Orthorhombic GdCoB4 from first principles

The starting structure is Materials Project mp-21230.

VASP relaxed the atoms and the lattice in PBE+U, with PBE PAW potentials (B, Co, Gd), a 520 eV cutoff, Gaussian smearing of 0.1 eV, U = 6 eV on Gd f and 5×2×8 k-points along the computed cell's own vectors. The spins are collinear and spin–orbit coupling is left out, so no moment has an orbital part. An atom's moment is the part within a sphere round it, so the atoms' moments needn't add up to the cell's. In a test, a search of spin orders like the one below ended with antiparallel spins for three in four known antiferromagnets, and with parallel ones for seven in eight ferromagnets.

Computing times, on virtual CPUs of a shared server
Method | k-points | Work | Runs | Total CPU time
PBE+U (VASP) | 5×2×8 | 1 cell of 24 atoms, relaxed | 4 | 15 h
A total includes any relaxation, mostly from another method's geometry, and further runs for band edges, spin states, other properties or references, whose cells and meshes can differ.

The PBE+U formation energy is against the pure elements, each relaxed by the same method, and has no fitted corrections. In a test on known compounds, such values lay typically 0.05 eV per atom from measured enthalpies, and over 0.18 in one case of ten. It doesn't show whether the crystal is stable against other compounds.

The crystal is orthorhombic (Pbam). Its 24-atom cell in JSON:
{"lattice_angstrom": [[5.9299, 0.0, 0.0], [0.0, 11.4893, 0.0], [0.0, 0.0, 3.4169]], "species": ["B", "B", "B", "B", "B", "B", "B", "B", "B", "B", "B", "B", "B", "B", "B", "B", "Co", "Co", "Co", "Co", "Gd", "Gd", "Gd", "Gd"], "fractional": [[0.9775, 0.8103, 0.5], [0.0225, 0.1897, 0.5], [0.4775, 0.6897, 0.5], [0.5225, 0.3103, 0.5], [0.8894, 0.9544, 0.5], [0.1106, 0.0456, 0.5], [0.3894, 0.5456, 0.5], [0.6106, 0.4544, 0.5], [0.7192, 0.1838, 0.5], [0.2808, 0.8162, 0.5], [0.2192, 0.3162, 0.5], [0.7808, 0.6838, 0.5], [0.6403, 0.0328, 0.5], [0.3597, 0.9672, 0.5], [0.1403, 0.4672, 0.5], [0.8597, 0.5328, 0.5], [0.6342, 0.5888, 0.0], [0.3658, 0.4112, 0.0], [0.1342, 0.9112, 0.0], [0.8658, 0.0888, 0.0], [0.6274, 0.8499, 0.0], [0.3726, 0.1501, 0.0], [0.1274, 0.6501, 0.0], [0.8726, 0.3499, 0.0]]}

Spin moments in μB, in the same order of atoms:
PBE+U: −0.02 −0.02 −0.02 −0.02 −0.01 −0.01 −0.01 −0.01 −0.02 −0.02 −0.02 −0.02 −0.02 −0.02 −0.02 −0.02 −0.08 −0.08 −0.08 −0.08 6.87 6.87 6.87 6.87

Property | Method and value
Net spin moment of the 24-atom cell | PBE+U gives 27.88 μB
Formation energy | PBE+U gives −0.529 eV/atom
Volume | PBE+U gives 9.70 Å³ per atom

In PBE+U the state given has parallel spins, and no gap or one of under 0.1 eV. Its spins started with sizes of 2.5 μB on Co and 7 μB on Gd. The crystal was first relaxed from a start with the spin of Gd opposed to those of the 3d metals, and one other pattern of signs was then tried at that geometry. The first state is the one given. The other had antiparallel spins that cancel, and lay 2 meV per atom of Gd above it. So small a difference leaves the true order open. The relaxation kept the symmetry of the atoms and their starting spins. Any distortions of under 0.02 Å were then averaged out.